Relaxed structures: Ta4W2Mo3

In Ta4W2Mo3, every Ta atom was replaced by Al or Nb. Each began in the structure of Ta4W2Mo3, and the atoms and the lattice relaxed within its symmetry.

Ta4W2Mo3 (P-3m1), relaxed in PBEsol (VASP):
{"group": "P-3m1", "cell": {"a": 4.512, "c": 8.333}, "sites": [["Mo", "1a", 0, 0, 0], ["Mo", "2d", "1/3", "2/3", 0.4505], ["Ta", "2c", 0, 0, 0.3298], ["Ta", "2d", "1/3", "2/3", 0.1108], ["W", "2d", "1/3", "2/3", 0.7732]]}

Ta4W2Mo3 (P-3m1), relaxed in SOGGA (VASP):
{"group": "P-3m1", "cell": {"a": 4.504, "c": 8.312}, "sites": [["Mo", "1a", 0, 0, 0], ["Mo", "2d", "1/3", "2/3", 0.4504], ["Ta", "2c", 0, 0, 0.3299], ["Ta", "2d", "1/3", "2/3", 0.1108], ["W", "2d", "1/3", "2/3", 0.7732]]}

Al4W2Mo3 (P-3m1), unstable to distortion according to a learned potential, relaxed in PBEsol (VASP):
{"group": "P-3m1", "cell": {"a": 4.433, "c": 7.979}, "sites": [["Al", "2c", 0, 0, 0.3293], ["Al", "2d", "1/3", "2/3", 0.1194], ["Mo", "1a", 0, 0, 0], ["Mo", "2d", "1/3", "2/3", 0.4642], ["W", "2d", "1/3", "2/3", 0.7835]]}

Al4W2Mo3 (P-3m1), unstable to distortion according to a learned potential, relaxed in SOGGA (VASP):
{"group": "P-3m1", "cell": {"a": 4.424, "c": 7.961}, "sites": [["Al", "2c", 0, 0, 0.3298], ["Al", "2d", "1/3", "2/3", 0.1192], ["Mo", "1a", 0, 0, 0], ["Mo", "2d", "1/3", "2/3", 0.4633], ["W", "2d", "1/3", "2/3", 0.7833]]}

Nb4W2Mo3 (P-3m1), relaxed in SOGGA (VASP):
{"group": "P-3m1", "cell": {"a": 4.503, "c": 8.289}, "sites": [["Mo", "1a", 0, 0, 0], ["Mo", "2d", "1/3", "2/3", 0.4494], ["Nb", "2c", 0, 0, 0.3312], ["Nb", "2d", "1/3", "2/3", 0.1104], ["W", "2d", "1/3", "2/3", 0.773]]}
